Relaxed structures: Cd12SnSi11P18As6

A second Sn atom was put on Si sites at different distances from the first, in Sn-doped Cd2Si2P3As. All runs used one cell of 48 atoms, in which the atoms and the lattice relaxed.

Cd12SnSi11P18As6 (P1), relaxed in HSE06:
48
Lattice="3.3258 -8.6161 5.1128 -3.3285 -8.62 -5.1174 5.4534 -0.0019 -10.2105" pbc="T T T"
P 3.159 -10.122 -11.716
P 3.267 -4.384 -11.74
Cd 1.232 -8.622 -10.904
As 5.431 -13.22 -10.198
Cd 3.529 -11.491 -9.553
Cd 3.548 -5.762 -9.56
P 1.584 -7.237 -8.762
Si 5.945 -14.44 -8.252
Si 5.953 -8.698 -8.262
Si 5.946 -2.96 -8.248
P 4.076 -15.56 -7.656
P 4.09 -9.84 -7.665
P 4.122 -4.146 -7.654
Si 2.214 -8.681 -7.136
Si 2.274 -2.998 -7.064
Si 2.253 -14.377 -7.021
P 0.522 -10.116 -6.663
P 0.5 -4.341 -6.652
P 6.597 -7.272 -6.613
Cd 4.687 -11.494 -5.79
Cd -1.38 -8.617 -5.765
Cd 4.696 -5.758 -5.764
As 2.652 -7.341 -5.278
As 2.759 -13.145 -5.089
As 2.703 -1.746 -5.114
Cd 0.76 -11.528 -4.498
Cd 0.744 -5.71 -4.468
Cd 6.978 -8.612 -4.438
P 5.132 -10.203 -3.624
P -1.136 -7.257 -3.576
P 4.935 -4.378 -3.581
Si 3.225 -14.417 -3.161
Sn 3.214 -8.682 -3.163
Si 3.223 -2.956 -3.165
P 1.363 -4.106 -2.564
P 1.384 -15.568 -2.522
P 1.176 -9.963 -2.526
Si -0.484 -2.952 -1.956
Si -0.495 -14.445 -1.946
Si -0.578 -8.717 -1.929
P 3.902 -7.124 -1.34
Cd 1.88 -11.51 -0.626
Cd 1.879 -5.717 -0.642
As -0.001 -7.476 -0.007
As 0.061 -1.739 -0.008
Cd 4.171 -8.624 0.738
P 2.217 -10.117 1.525
P 2.187 -4.389 1.543

Cd12SnSi11P18As6 (P1), relaxed in PBEsol:
48
Lattice="3.3405 -8.5418 5.0918 -3.3431 -8.5459 -5.0971 5.4108 -0.0024 -10.126" pbc="T T T"
P 3.105 -10.037 -11.609
P 3.215 -4.354 -11.635
Cd 1.197 -8.547 -10.832
As 5.387 -13.081 -10.112
Cd 3.481 -11.392 -9.476
Cd 3.502 -5.712 -9.483
P 1.56 -7.178 -8.719
Si 5.908 -14.319 -8.181
Si 5.916 -8.625 -8.19
Si 5.908 -2.932 -8.175
P 4.043 -15.447 -7.593
P 4.06 -9.777 -7.601
P 4.09 -4.13 -7.592
Si 2.189 -8.608 -7.081
Si 2.226 -14.255 -6.967
Si 2.246 -2.972 -7.01
P 0.492 -10.035 -6.601
P 6.56 -7.216 -6.528
Cd 4.671 -11.396 -5.743
Cd -1.386 -8.541 -5.737
Cd 4.684 -5.709 -5.714
As 2.627 -7.243 -5.24
As 2.678 -1.706 -5.071
As 2.737 -13.005 -5.047
Cd 0.732 -11.43 -4.468
Cd 6.95 -8.536 -4.382
Cd 0.713 -5.656 -4.434
P 5.126 -10.118 -3.606
P -1.139 -7.199 -3.577
P 4.924 -4.346 -3.561
Si 3.209 -14.295 -3.131
Sn 3.196 -8.607 -3.136
Si 3.207 -2.933 -3.136
P 1.374 -15.453 -2.499
P 1.162 -9.905 -2.506
P 1.352 -4.092 -2.545
Si -0.5 -14.321 -1.933
Si -0.583 -8.644 -1.916
Si -0.49 -2.928 -1.943
P 3.806 -12.846 -1.5
P 3.885 -7.066 -1.293
Cd 1.884 -11.409 -0.616
Cd 1.882 -5.664 -0.636
As 0.001 -7.385 -0.008
As 0.065 -1.698 -0.01
Cd 4.16 -8.55 0.756
P 2.228 -10.033 1.505
P 2.195 -4.355 1.523

Cd12SnSi11P18As6 (P1), relaxed in r2SCAN:
48
Lattice="3.3235 -8.6159 5.111 -3.3263 -8.6195 -5.1154 5.4553 -0.0017 -10.2104" pbc="T T T"
P 3.159 -10.123 -11.712
P 3.27 -4.385 -11.736
Cd 1.234 -8.622 -10.904
As 5.434 -13.215 -10.198
Cd 3.53 -11.491 -9.552
Cd 3.547 -5.762 -9.559
P 1.586 -7.237 -8.765
Si 5.946 -14.439 -8.253
Si 5.953 -8.698 -8.263
Si 5.947 -2.961 -8.249
P 4.077 -15.56 -7.656
P 4.092 -9.841 -7.665
P 4.124 -4.149 -7.653
Si 2.216 -8.679 -7.136
Si 2.277 -2.998 -7.062
Si 2.255 -14.375 -7.019
P 0.524 -10.116 -6.661
P 6.598 -7.274 -6.611
P 0.501 -4.342 -6.65
Cd 4.691 -11.492 -5.792
Cd -1.375 -8.616 -5.763
Cd 4.702 -5.759 -5.762
As 2.651 -7.334 -5.281
As 2.76 -13.139 -5.089
As 2.702 -1.743 -5.113
Cd 0.757 -11.528 -4.5
Cd 0.741 -5.709 -4.467
Cd 6.978 -8.611 -4.438
P 5.137 -10.205 -3.627
P -1.135 -7.257 -3.576
P 4.936 -4.378 -3.584
Si 3.225 -14.416 -3.163
Sn 3.213 -8.682 -3.166
Si 3.222 -2.956 -3.167
P 1.364 -4.109 -2.564
P 1.385 -15.569 -2.522
P 1.172 -9.968 -2.526
Si -0.483 -2.952 -1.954
Si -0.493 -14.445 -1.944
Si -0.579 -8.718 -1.926
P 3.902 -7.122 -1.336
Cd 1.884 -11.51 -0.626
Cd 1.879 -5.717 -0.643
As -0.001 -7.472 -0.007
As 0.062 -1.736 -0.007
Cd 4.166 -8.624 0.738
P 2.216 -10.118 1.523
P 2.187 -4.391 1.54

Cd6SnSi5P9As3 (P1), close pair, relaxed in HSE06:
48
Lattice="3.364 -8.6446 5.1463 -3.359 -8.6404 -5.1426 5.4766 0.0006 -10.2478" pbc="T T T"
P 3.192 -10.161 -11.779
P 3.289 -4.405 -11.801
Cd 1.278 -8.677 -10.904
As 5.46 -13.269 -10.223
As 5.421 -7.513 -10.24
Cd 3.573 -11.494 -9.603
Cd 3.523 -5.773 -9.603
P 1.573 -7.251 -8.765
Si 6.062 -14.505 -8.3
Si 5.972 -8.727 -8.284
Si 5.975 -2.972 -8.284
P 4.283 -15.721 -7.707
P 4.11 -9.874 -7.678
P 4.12 -4.132 -7.716
Si 2.222 -8.711 -7.151
Si 2.279 -2.981 -7.086
Sn 2.274 -14.4 -7.035
P 0.521 -10.149 -6.692
P 6.633 -7.293 -6.636
P 0.52 -4.342 -6.62
Cd 4.697 -5.78 -5.86
Cd 4.782 -11.494 -5.785
Cd -1.384 -8.636 -5.794
As 2.692 -7.389 -5.286
As 2.679 -1.687 -5.15
As 2.837 -13.057 -4.926
Cd 0.705 -11.562 -4.508
Cd 7.062 -8.656 -4.483
Cd 0.823 -5.724 -4.462
P 4.905 -4.275 -3.765
P 5.189 -10.198 -3.605
P -1.065 -7.277 -3.609
Sn 3.196 -8.762 -3.17
Si 3.215 -2.905 -3.215
Si 3.261 -14.446 -3.091
P 1.379 -4.087 -2.576
P 1.394 -15.608 -2.519
P 1.156 -10.03 -2.525
Si -0.489 -2.961 -1.97
Si -0.497 -14.488 -1.947
Si -0.576 -8.747 -1.941
P 3.733 -7.233 -1.297
Cd 1.894 -11.559 -0.614
Cd 1.79 -5.724 -0.64
As 0.084 -1.756 -0.021
Cd 4.152 -8.654 0.777
P 2.214 -10.16 1.55
P 2.182 -4.426 1.551

Cd6SnSi5P9As3 (P1), close pair, relaxed in PBEsol:
48
Lattice="3.377 -8.5712 5.1251 -3.3721 -8.5671 -5.1216 5.4341 0.0006 -10.164" pbc="T T T"
P 3.141 -10.077 -11.673
P 3.236 -4.374 -11.697
Cd 1.247 -8.605 -10.828
As 5.376 -7.424 -10.155
As 5.414 -13.132 -10.137
Cd 3.528 -11.393 -9.524
Cd 3.474 -5.722 -9.526
P 1.548 -7.194 -8.721
Si 6.024 -14.385 -8.229
Si 5.936 -8.655 -8.213
Si 5.937 -2.944 -8.212
P 4.087 -4.116 -7.656
P 4.253 -15.614 -7.643
P 4.08 -9.813 -7.613
Si 2.198 -8.64 -7.094
Sn 2.248 -14.277 -6.978
Si 2.252 -2.955 -7.033
P 0.492 -10.07 -6.629
P 6.596 -7.236 -6.554
P 0.485 -4.304 -6.561
Cd -1.388 -8.561 -5.766
Cd 4.685 -5.732 -5.815
Cd 4.768 -11.395 -5.738
As 2.67 -7.293 -5.248
As 2.654 -1.646 -5.107
As 2.818 -12.911 -4.878
Cd 0.674 -11.465 -4.478
Cd 7.035 -8.579 -4.432
Cd 0.795 -5.671 -4.43
P 4.893 -4.243 -3.75
P 5.186 -10.111 -3.587
P -1.066 -7.218 -3.611
Si 3.199 -2.884 -3.187
Si 3.244 -14.325 -3.062
Sn 3.179 -8.687 -3.142
P 1.368 -4.074 -2.556
P 1.383 -15.496 -2.496
P 1.141 -9.971 -2.504
Si -0.495 -2.939 -1.957
Si -0.502 -14.366 -1.934
Si -0.579 -8.671 -1.929
P 3.711 -7.174 -1.248
Cd 1.895 -11.46 -0.604
Cd 1.788 -5.67 -0.635
As 0.091 -1.716 -0.025
Cd 4.138 -8.582 0.797
P 2.223 -10.08 1.53
P 2.188 -4.394 1.531

Cd6SnSi5P9As3 (P1), close pair, relaxed in r2SCAN:
48
Lattice="3.3625 -8.6445 5.1451 -3.3569 -8.6398 -5.141 5.4788 0.0007 -10.2483" pbc="T T T"
P 3.192 -10.162 -11.776
P 3.292 -4.405 -11.8
Cd 1.282 -8.677 -10.901
As 5.464 -13.264 -10.223
As 5.422 -7.51 -10.24
Cd 3.575 -11.493 -9.603
Cd 3.521 -5.772 -9.604
P 1.575 -7.25 -8.767
Si 6.065 -14.505 -8.302
Si 5.974 -8.727 -8.286
Si 5.976 -2.972 -8.285
P 4.29 -15.724 -7.707
P 4.112 -9.877 -7.679
P 4.122 -4.135 -7.716
Si 2.225 -8.71 -7.15
Si 2.283 -2.98 -7.085
Sn 2.277 -14.398 -7.032
P 0.523 -10.149 -6.69
P 6.634 -7.294 -6.635
P 0.523 -4.341 -6.617
Cd 4.703 -5.782 -5.861
Cd 4.788 -11.493 -5.787
Cd -1.379 -8.635 -5.792
As 2.693 -7.384 -5.289
As 2.678 -1.683 -5.15
As 2.84 -13.049 -4.922
Cd 0.701 -11.562 -4.511
Cd 7.062 -8.654 -4.486
Cd 0.823 -5.724 -4.46
P 4.904 -4.274 -3.772
P 5.196 -10.199 -3.609
P -1.062 -7.278 -3.609
Sn 3.195 -8.763 -3.172
Si 3.215 -2.905 -3.218
Si 3.262 -14.443 -3.091
P 1.38 -4.089 -2.576
P 1.396 -15.609 -2.517
P 1.152 -10.036 -2.524
Si -0.488 -2.96 -1.968
Si -0.495 -14.487 -1.945
Si -0.575 -8.749 -1.939
P 3.73 -7.234 -1.291
Cd 1.899 -11.559 -0.613
Cd 1.788 -5.723 -0.641
As 0.086 -1.752 -0.021
Cd 4.149 -8.654 0.78
P 2.215 -10.16 1.548
P 2.181 -4.428 1.548

Cd6SnSi5P9As3 (P1), middle pair, relaxed in HSE06:
48
Lattice="3.3597 -8.6431 5.1378 -3.367 -8.6517 -5.1475 5.4741 -0.0034 -10.2405" pbc="T T T"
P 3.186 -4.406 -11.764
P 3.187 -10.187 -11.75
Cd 1.275 -8.668 -10.946
As 5.451 -7.513 -10.233
Cd 3.64 -11.527 -9.582
Cd 3.541 -5.781 -9.589
P 1.791 -13.129 -8.771
P 1.576 -7.27 -8.79
Si 5.966 -14.505 -8.269
Si 5.975 -8.728 -8.277
Si 5.977 -2.972 -8.272
P 4.12 -15.662 -7.678
P 4.093 -9.842 -7.684
P 4.138 -4.151 -7.684
Si 2.261 -2.996 -7.163
Si 2.296 -14.478 -7.053
Si 2.242 -8.646 -7.118
P 6.658 -7.305 -6.635
P 0.577 -10.031 -6.514
Cd 4.631 -11.537 -5.836
Cd -1.434 -8.619 -5.78
Cd 4.772 -5.776 -5.808
As 2.701 -7.298 -5.274
As 2.63 -1.629 -5.302
As 2.744 -13.222 -5.117
Cd 7.024 -8.657 -4.45
Cd 0.687 -5.766 -4.53
Cd 0.786 -11.575 -4.441
P 5.134 -10.234 -3.7
P -1.176 -7.303 -3.575
Si 3.239 -14.476 -3.182
Sn 3.233 -8.695 -3.181
Sn 3.231 -2.952 -3.18
P 1.385 -15.628 -2.547
P 1.203 -9.978 -2.497
P 1.18 -4.235 -2.545
Si -0.492 -14.498 -1.962
Si -0.584 -8.756 -1.927
Si -0.573 -2.986 -1.937
P 3.856 -13.001 -1.573
P 3.906 -7.115 -1.368
Cd 1.927 -11.549 -0.616
Cd 1.857 -5.752 -0.609
As 0.034 -13.285 0.003
As 0.062 -1.757 -0.014
Cd 4.126 -8.611 0.724
P 2.215 -10.161 1.553
P 2.213 -4.401 1.557

Cd6SnSi5P9As3 (P1), middle pair, relaxed in PBEsol:
48
Lattice="3.3729 -8.5695 5.1159 -3.3796 -8.5788 -5.1272 5.4318 -0.0046 -10.1572" pbc="T T T"
P 3.134 -4.375 -11.658
P 3.135 -10.106 -11.644
Cd 1.247 -8.595 -10.875
As 5.408 -7.426 -10.15
Cd 3.598 -11.428 -9.506
Cd 3.496 -5.732 -9.512
P 1.771 -13.023 -8.734
P 1.553 -7.214 -8.749
Si 5.929 -14.383 -8.199
Si 5.939 -8.658 -8.207
Si 5.94 -2.946 -8.202
P 4.087 -15.55 -7.618
P 4.062 -9.78 -7.622
P 4.107 -4.137 -7.622
Si 2.217 -8.576 -7.063
Si 2.236 -2.972 -7.109
Si 2.268 -14.357 -7.001
P 6.623 -7.252 -6.553
P 0.548 -9.95 -6.448
Cd 4.612 -11.44 -5.789
Cd -1.44 -8.541 -5.754
Cd 4.759 -5.729 -5.762
As 2.602 -1.582 -5.264
As 2.677 -7.202 -5.237
As 2.72 -13.085 -5.076
Cd 0.655 -5.717 -4.501
Cd 0.759 -11.479 -4.408
Cd 6.998 -8.582 -4.396
P 5.13 -10.151 -3.682
P -1.181 -7.246 -3.574
Si 3.224 -14.356 -3.155
Sn 3.217 -8.622 -3.155
Sn 3.213 -2.927 -3.155
P 1.375 -15.516 -2.527
P 1.191 -9.92 -2.474
P 1.166 -4.226 -2.527
Si -0.497 -14.376 -1.95
Si -0.588 -8.683 -1.914
Si -0.578 -2.963 -1.924
P 3.838 -12.892 -1.535
P 3.885 -7.054 -1.325
Cd 1.935 -11.449 -0.605
Cd 1.858 -5.699 -0.601
As 0.036 -13.147 0.001
As 0.069 -1.716 -0.017
Cd 4.108 -8.534 0.74
P 2.226 -10.078 1.532
P 2.22 -4.367 1.538

Cd6SnSi5P9As3 (P1), middle pair, relaxed in r2SCAN:
48
Lattice="3.3581 -8.6431 5.1364 -3.3654 -8.6516 -5.146 5.476 -0.0034 -10.2406" pbc="T T T"
P 3.186 -4.407 -11.761
P 3.187 -10.189 -11.746
Cd 1.279 -8.669 -10.943
As 5.453 -7.509 -10.233
Cd 3.642 -11.526 -9.581
Cd 3.541 -5.781 -9.589
P 1.798 -13.131 -8.772
P 1.578 -7.27 -8.793
Si 5.967 -14.505 -8.27
Si 5.977 -8.727 -8.278
Si 5.978 -2.973 -8.274
P 4.122 -15.664 -7.677
P 4.094 -9.842 -7.685
P 4.14 -4.154 -7.684
Si 2.263 -2.996 -7.164
Si 2.298 -14.478 -7.051
Si 2.244 -8.644 -7.116
P 6.66 -7.306 -6.633
P 0.58 -10.029 -6.509
Cd 4.632 -11.536 -5.84
Cd -1.431 -8.619 -5.778
Cd 4.778 -5.775 -5.809
As 2.701 -7.289 -5.277
As 2.628 -1.624 -5.305
As 2.745 -13.218 -5.117
Cd 7.024 -8.656 -4.451
Cd 0.682 -5.767 -4.532
Cd 0.784 -11.576 -4.441
P 5.138 -10.237 -3.706
P -1.175 -7.305 -3.575
Si 3.239 -14.475 -3.184
Sn 3.233 -8.694 -3.183
Sn 3.23 -2.952 -3.183
P 1.386 -15.631 -2.547
P 1.2 -9.983 -2.495
P 1.177 -4.241 -2.545
Si -0.49 -14.498 -1.959
Si -0.584 -8.757 -1.924
Si -0.573 -2.987 -1.935
P 3.856 -13 -1.574
P 3.906 -7.113 -1.364
Cd 1.932 -11.548 -0.614
Cd 1.859 -5.752 -0.609
As 0.035 -13.282 0.003
As 0.063 -1.754 -0.014
Cd 4.121 -8.611 0.725
P 2.214 -10.162 1.552
P 2.213 -4.403 1.555

Cd6SnSi5P9As3 (P1), far pair, relaxed in HSE06:
48
Lattice="3.3614 -8.6442 5.1396 -3.365 -8.6511 -5.1488 5.4705 -0.0043 -10.2414" pbc="T T T"
P 3.145 -10.127 -11.785
P 3.327 -4.285 -11.612
Cd 1.19 -8.671 -10.917
As 5.448 -7.534 -10.258
Cd 3.464 -11.497 -9.608
Cd 3.583 -5.789 -9.522
P 1.586 -7.264 -8.792
Sn 5.961 -14.487 -8.287
Si 5.977 -8.739 -8.299
Si 5.974 -2.948 -8.274
P 3.894 -15.735 -7.66
P 4.104 -9.884 -7.702
P 4.156 -4.137 -7.646
Si 2.229 -8.715 -7.166
Si 2.278 -3.015 -7.076
Si 2.172 -14.453 -7.023
P 0.536 -10.161 -6.697
P 6.637 -7.295 -6.664
P 0.516 -4.387 -6.672
Cd 4.673 -11.511 -5.792
Cd -1.355 -8.651 -5.818
Cd 4.756 -5.771 -5.773
As 2.725 -7.387 -5.305
As 2.764 -13.209 -5.114
As 2.694 -1.762 -5.114
Cd 0.765 -11.579 -4.522
Cd 6.955 -8.68 -4.493
Cd 0.853 -5.725 -4.482
P 5.129 -10.258 -3.608
P -0.951 -7.371 -3.631
P 4.943 -4.403 -3.569
Si 3.244 -14.474 -3.172
Sn 3.224 -8.716 -3.159
Si 3.237 -2.966 -3.163
P 1.357 -4.087 -2.565
P 1.389 -15.617 -2.538
P 1.216 -10.045 -2.528
Si -0.516 -14.482 -2.034
Si -0.539 -8.798 -1.945
Si -0.466 -2.9 -1.926
P 3.838 -7.145 -1.315
Cd 1.81 -5.732 -0.663
Cd 1.951 -11.564 -0.626
As -0.099 -13.147 -0.16
As 0.09 -1.682 0.011
Cd 4.191 -8.65 0.75
P 2.235 -10.156 1.537
P 2.182 -4.39 1.493

Cd6SnSi5P9As3 (P1), far pair, relaxed in PBEsol:
48
Lattice="3.375 -8.57 5.1178 -3.3781 -8.5775 -5.1285 5.428 -0.0054 -10.1576" pbc="T T T"
P 3.089 -10.039 -11.681
P 3.276 -4.255 -11.503
Cd 1.156 -8.596 -10.843
As 5.404 -7.445 -10.175
Cd 3.412 -11.396 -9.533
Cd 3.538 -5.74 -9.442
P 1.564 -7.205 -8.749
Sn 5.922 -14.367 -8.22
Si 5.94 -8.668 -8.23
Si 5.936 -2.922 -8.202
P 3.858 -15.63 -7.6
P 4.073 -9.823 -7.641
P 4.125 -4.121 -7.58
Si 2.205 -8.644 -7.112
Si 2.146 -14.332 -6.97
Si 2.251 -2.989 -7.022
P 0.509 -10.083 -6.637
P 6.602 -7.24 -6.582
P 0.485 -4.352 -6.611
Cd -1.36 -8.579 -5.793
Cd 4.654 -11.412 -5.748
Cd 4.748 -5.721 -5.724
As 2.705 -7.29 -5.27
As 2.744 -13.072 -5.073
As 2.668 -1.723 -5.07
Cd 0.739 -11.482 -4.492
Cd 6.923 -8.607 -4.443
Cd 0.828 -5.67 -4.448
P 5.118 -10.175 -3.59
P -0.948 -7.312 -3.635
P 4.933 -4.372 -3.549
Si 3.229 -14.352 -3.144
Sn 3.205 -8.638 -3.132
Si 3.221 -2.944 -3.135
P 1.381 -15.505 -2.514
P 1.203 -9.986 -2.509
P 1.345 -4.073 -2.545
Si -0.519 -14.36 -2.022
Si -0.543 -8.723 -1.934
Si -0.472 -2.877 -1.913
P 3.819 -7.085 -1.267
Cd 1.81 -5.679 -0.655
Cd 1.959 -11.465 -0.616
As -0.103 -13.002 -0.164
As 0.093 -1.641 0.01
Cd 4.18 -8.576 0.768
P 2.246 -10.074 1.515
P 2.19 -4.355 1.475

Cd6SnSi5P9As3 (P1), far pair, relaxed in r2SCAN:
48
Lattice="3.36 -8.6442 5.1381 -3.3632 -8.6509 -5.1473 5.4723 -0.0045 -10.2413" pbc="T T T"
P 3.145 -10.127 -11.782
P 3.331 -4.284 -11.606
Cd 1.194 -8.671 -10.916
As 5.448 -7.532 -10.258
Cd 3.462 -11.497 -9.607
Cd 3.583 -5.79 -9.52
P 1.588 -7.265 -8.795
Sn 5.961 -14.487 -8.289
Si 5.978 -8.74 -8.301
Si 5.974 -2.948 -8.276
P 3.891 -15.739 -7.66
P 4.105 -9.887 -7.703
P 4.159 -4.141 -7.644
Si 2.232 -8.715 -7.166
Si 2.281 -3.016 -7.075
Si 2.172 -14.453 -7.02
P 0.538 -10.161 -6.696
P 6.639 -7.296 -6.664
P 0.519 -4.388 -6.669
Cd 4.675 -11.51 -5.795
Cd -1.349 -8.65 -5.818
Cd 4.763 -5.771 -5.771
As 2.727 -7.381 -5.309
As 2.765 -13.205 -5.113
As 2.695 -1.759 -5.114
Cd 0.762 -11.579 -4.524
Cd 6.953 -8.68 -4.496
Cd 0.852 -5.723 -4.48
P 5.134 -10.262 -3.612
P -0.945 -7.374 -3.633
P 4.944 -4.404 -3.57
Si 3.245 -14.473 -3.174
Sn 3.224 -8.717 -3.161
Si 3.237 -2.965 -3.165
P 1.358 -4.089 -2.565
P 1.39 -15.619 -2.538
P 1.214 -10.052 -2.527
Si -0.515 -14.481 -2.034
Si -0.537 -8.799 -1.944
Si -0.465 -2.899 -1.923
P 3.836 -7.144 -1.31
Cd 1.808 -5.733 -0.664
Cd 1.958 -11.565 -0.623
As -0.1 -13.141 -0.163
As 0.092 -1.677 0.012
Cd 4.19 -8.651 0.751
P 2.236 -10.157 1.535
P 2.181 -4.391 1.489

Cd2Si2P3As (P1), relaxed in HSE06:
48
Lattice="3.291 -8.59 5.0865 -3.291 -8.5904 -5.0873 5.4354 -0.0004 -10.1811" pbc="T T T"
P 3.245 -10.084 -11.693
P 3.244 -4.359 -11.693
Cd 1.324 -8.592 -10.836
Cd 3.538 -11.455 -9.523
Cd 3.538 -5.729 -9.523
P 1.618 -7.221 -8.666
Si 5.925 -14.392 -8.237
Si 5.924 -8.666 -8.236
Si 5.924 -2.938 -8.236
P 4.078 -15.539 -7.636
P 4.076 -9.812 -7.637
P 4.076 -4.086 -7.636
Si 2.229 -14.392 -7.036
Si 2.228 -8.666 -7.037
Si 2.229 -2.938 -7.035
P 0.526 -10.085 -6.603
P 6.535 -7.222 -6.606
P 0.527 -4.358 -6.604
Cd 4.615 -11.455 -5.75
Cd -1.394 -8.592 -5.746
Cd 4.615 -5.729 -5.749
As 2.717 -13.166 -5.092
As 2.717 -7.44 -5.092
As 2.718 -1.712 -5.09
Cd 0.82 -11.455 -4.433
Cd 6.829 -8.592 -4.436
Cd 0.821 -5.728 -4.433
P 4.907 -10.084 -3.58
P -1.1 -7.221 -3.576
P 4.908 -4.357 -3.578
Si 3.206 -14.392 -3.147
Si 3.208 -8.663 -3.145
Si 3.207 -2.938 -3.146
P 1.359 -15.538 -2.546
P 1.36 -9.812 -2.547
P 1.359 -4.086 -2.545
Si -0.489 -14.392 -1.945
Si -0.489 -8.665 -1.946
Si -0.489 -2.938 -1.945
P 3.818 -7.219 -1.513
Cd 1.898 -11.455 -0.659
Cd 1.897 -5.728 -0.658
As 0 -13.165 -0.001
As -0.001 -7.44 0
As 0 -1.712 0
Cd 4.111 -8.591 0.655
P 2.191 -10.084 1.512
P 2.191 -4.358 1.512

Cd2Si2P3As (P1), relaxed in PBEsol:
48
Lattice="3.3057 -8.5168 5.0645 -3.3072 -8.5183 -5.0661 5.3943 -0.0005 -10.0948" pbc="T T T"
P 3.191 -10.002 -11.586
P 3.191 -4.324 -11.585
Cd 1.294 -8.518 -10.764
Cd 3.49 -11.357 -9.445
Cd 3.49 -5.679 -9.444
P 1.592 -7.165 -8.623
Si 5.888 -14.272 -8.164
Si 5.888 -8.593 -8.164
Si 5.888 -2.915 -8.163
P 4.045 -15.428 -7.573
P 4.046 -9.749 -7.573
P 4.044 -4.072 -7.571
Si 2.201 -14.272 -6.981
Si 2.203 -8.593 -6.979
Si 2.202 -2.914 -6.979
P 0.494 -10.003 -6.539
P 6.497 -7.163 -6.52
P 0.494 -4.326 -6.538
Cd 4.6 -11.356 -5.699
Cd -1.404 -8.518 -5.717
Cd 4.6 -5.678 -5.698
As 2.696 -13.027 -5.049
As 2.697 -7.349 -5.047
As 2.697 -1.67 -5.047
Cd 0.793 -11.356 -4.398
Cd 6.796 -8.517 -4.38
Cd 0.794 -5.679 -4.397
P 4.9 -10.002 -3.558
P -1.105 -7.165 -3.576
P 4.898 -4.324 -3.558
Si 3.19 -14.27 -3.116
Si 3.191 -8.593 -3.117
Si 3.192 -2.914 -3.116
P 1.348 -15.429 -2.525
P 1.348 -9.75 -2.525
P 1.348 -4.072 -2.524
Si -0.496 -14.272 -1.933
Si -0.494 -8.592 -1.932
Si -0.495 -2.914 -1.933
P 3.8 -7.164 -1.474
Cd 1.903 -11.356 -0.652
Cd 1.903 -5.679 -0.651
As -0.001 -13.027 -0.002
As 0 -7.349 0
As 0 -1.67 0
Cd 4.099 -8.517 0.667
P 2.201 -10.002 1.489
P 2.202 -4.324 1.489

Cd2Si2P3As (P1), relaxed in r2SCAN:
48
Lattice="3.2875 -8.5898 5.0839 -3.2875 -8.5898 -5.0839 5.437 0 -10.1799" pbc="T T T"
P 3.247 -10.084 -11.687
P 3.246 -4.359 -11.688
Cd 1.331 -8.591 -10.833
Cd 3.537 -11.454 -9.521
Cd 3.537 -5.728 -9.521
P 1.621 -7.221 -8.666
Si 5.925 -14.391 -8.238
Si 5.924 -8.664 -8.237
Si 5.925 -2.938 -8.236
P 4.079 -15.542 -7.635
P 4.077 -9.814 -7.635
P 4.077 -4.088 -7.635
Si 2.231 -14.392 -7.033
Si 2.231 -8.664 -7.033
Si 2.231 -2.937 -7.033
P 0.529 -10.085 -6.598
P 6.534 -7.221 -6.604
P 0.528 -4.358 -6.598
Cd 4.618 -11.454 -5.749
Cd -1.387 -8.591 -5.743
Cd 4.618 -5.728 -5.749
As 2.718 -13.161 -5.091
As 2.718 -7.435 -5.09
As 2.719 -1.708 -5.089
Cd 0.819 -11.454 -4.431
Cd 6.824 -8.591 -4.437
Cd 0.819 -5.728 -4.431
P 4.908 -10.085 -3.582
P -1.097 -7.221 -3.576
P 4.909 -4.357 -3.582
Si 3.207 -14.391 -3.147
Si 3.207 -8.664 -3.146
Si 3.207 -2.938 -3.147
P 1.36 -15.541 -2.545
P 1.36 -9.814 -2.546
P 1.359 -4.087 -2.545
Si -0.488 -14.391 -1.943
Si -0.487 -8.665 -1.944
Si -0.488 -2.937 -1.942
P 3.816 -7.22 -1.513
Cd 1.9 -11.454 -0.659
Cd 1.9 -5.727 -0.659
As 0 -13.161 -0.001
As -0.001 -7.434 0
As 0 -1.707 0.001
Cd 4.106 -8.591 0.653
P 2.19 -10.084 1.509
P 2.19 -4.358 1.507
